Relaxed structures: Ti2MoSi6

Films of Ti2MoSi6 with (001) faces were cut to different thicknesses. Each has the bulk's composition, and bare surfaces. Indices refer to the conventional cell of the ordered crystal (C222). On the hexagonal axes of the simpler crystal in which Ti and Mo aren't told apart, (001) is of the type {0001}. The in-plane lattice was held at the bulk's, and all atoms relaxed.

The (001) surface of Ti2MoSi6 (C222), 6.5 Å film, relaxed in r2SCAN:
9
Lattice="4.6867 0.001 0 -2.3404 4.0561 0 0 0 17.3203" pbc="T T F"
Si 3.49 0.699 6.497
Ti 1.173 2.029 6.462
Si -1.144 3.358 6.497
Si 1.163 0.671 8.66
Mo -1.17 2.028 8.66
Si 1.184 3.386 8.66
Si -0.005 1.385 10.823
Si 2.352 2.672 10.823
Ti 2.343 0.001 10.858

The (001) surface of Ti2MoSi6 (C222), 12.9 Å film, relaxed in r2SCAN:
18
Lattice="4.6867 0.001 0 -2.3404 4.0561 0 0 0 23.7937" pbc="T T F"
Ti 1.173 2.029 6.441
Si 3.499 0.706 6.502
Si -1.153 3.351 6.502
Si 1.154 0.69 8.63
Si 1.192 3.367 8.63
Mo -1.17 2.028 8.683
Ti 2.343 0.001 10.808
Si 0.013 1.279 10.818
Si 2.333 2.778 10.818
Si 3.573 0.63 12.976
Ti 1.173 2.029 12.986
Si -1.227 3.427 12.976
Mo -1.17 2.028 15.11
Si 1.175 0.654 15.163
Si 1.171 3.403 15.163
Si -0.016 1.381 17.291
Si 2.362 2.676 17.291
Ti 2.343 0.001 17.352

The (001) surface of Ti2MoSi6 (C222), 12.9 Å film, relaxed in PBEsol:
18
Lattice="4.6682 0 0 -2.332 4.0416 0 0 0 23.7937" pbc="T T F"
Si 3.489 0.698 6.509
Ti 1.168 2.021 6.455
Si -1.153 3.343 6.509
Si 1.153 0.69 8.637
Si 1.183 3.352 8.637
Mo -1.166 2.021 8.689
Ti 2.334 0 10.808
Si 0.014 1.284 10.822
Si 2.323 2.757 10.822
Si 3.55 0.631 12.972
Ti 1.168 2.021 12.985
Si -1.213 3.411 12.972
Mo -1.166 2.021 15.105
Si 1.174 0.653 15.157
Si 1.162 3.388 15.157
Ti 2.334 0 17.339
Si -0.014 1.371 17.284
Si 2.351 2.671 17.284

The (001) surface of Ti2MoSi6 (C222), 19.4 Å film, relaxed in r2SCAN:
27
Lattice="4.6867 0.001 0 -2.3404 4.0561 0 0 0 30.2671" pbc="T T F"
Ti 1.173 2.029 6.434
Si 3.499 0.707 6.499
Si -1.152 3.35 6.499
Si 1.155 0.692 8.625
Si 1.192 3.365 8.625
Mo -1.17 2.028 8.68
Ti 2.343 0.001 10.801
Si 0.013 1.275 10.812
Si 2.333 2.782 10.812
Si 3.57 0.637 12.976
Ti 1.173 2.029 12.968
Si -1.224 3.42 12.976
Si 1.164 0.671 15.134
Mo -1.17 2.028 15.134
Si 1.183 3.386 15.134
Ti 2.343 0.001 17.299
Si 0.008 1.285 17.291
Si 2.338 2.772 17.291
Si 3.576 0.628 19.455
Ti 1.173 2.029 19.466
Si -1.23 3.429 19.455
Si 1.177 0.653 21.642
Mo -1.17 2.028 21.587
Si 1.169 3.404 21.642
Ti 2.343 0.001 23.833
Si -0.017 1.382 23.768
Si 2.363 2.675 23.768
